Orthorhombic Mg4YSc3Ir2 from first principles

Mg4YSc3Ir2 was built from Mg2Sc2Ir (I4/mmm) by replacing 25% of the Sc by Y in an ordered pattern.

How was it computed?
Structure relaxed by r2SCAN in our DFT code. Also run on that structure: rev-vdW-DF2 (VASP). Relaxed separately: PBEsol (our DFT code) and the machine-learned potential PET-MAD-S 1.6.

Computing times, on virtual CPUs of a shared AMD EPYC server
Method | k-points | One run
r2SCAN (our DFT code) | 7×7×7 | 2.3 min on 1 CPU
PBEsol (our DFT code) | 7×7×7 | 80 s on 1 CPU
rev-vdW-DF2 (VASP) | 7×7×7 | not given
LAK (VASP) | 7×7×7 | not given
PET-MAD-S 1.6 | n/a | under 1 s on 1 CPU
One run is the wall time to compute the 10-atom cell from scratch, at fixed geometry with those k-points, plus any analysis of its bands, orbitals and charges, which differs between methods.

The density of states is a broadened average over interpolated bands, and can be 20% or more from the value at the Fermi level itself. The k-mesh alone can make changes of about 3% in the density of states, so its trend here is hardly resolved.

Where are the atoms?
The crystal is orthorhombic (Amm2). Its primitive cell in fractional coordinates:
a, b, c = 4.495, 4.503, 10.899 Å; α, β, γ = 101.92°, 90°, 90°
Mg 0.5 0.3043 0.6086
Mg 0 0.8064 0.6128
Mg 0.5 0.7006 0.4013
Mg 0 0.2012 0.4023
Y 0.5 0.0837 0.1674
Sc 0 0.573 0.146
Sc 0.5 0.9212 0.8424
Sc 0 0.4197 0.8395
Ir 0 0.9948 0.9896
Ir 0.5 0.4951 0.9901

What does the calculation predict?
Property | r2SCAN | PBEsol | PET-MAD-S 1.6 | rev-vdW-DF2
Formation energy (eV/atom) | −0.481 | −0.419 | −0.484 | n/a
Volume per atom (Å³) | 21.59 | 21.10 | 21.57 | n/a
Bulk modulus (GPa) | n/a | 58 | 55 | n/a
Density of states within 0.4 eV of E_F (states/eV per atom) | 0.59 | 0.68 | n/a | 0.70
Shear modulus (GPa) | n/a | 30 | 29 | n/a
Debye temperature from elasticity (K) | n/a | 281 | 273 | n/a

It has no band gap in r2SCAN.

What is known of its stability?
At 0 K, r2SCAN finds no imaginary vibration at the zone centre. Its r2SCAN energy of mixing from Mg2Sc2Ir and Mg2Y2Ir in the I4/mmm structure is +11 meV/atom.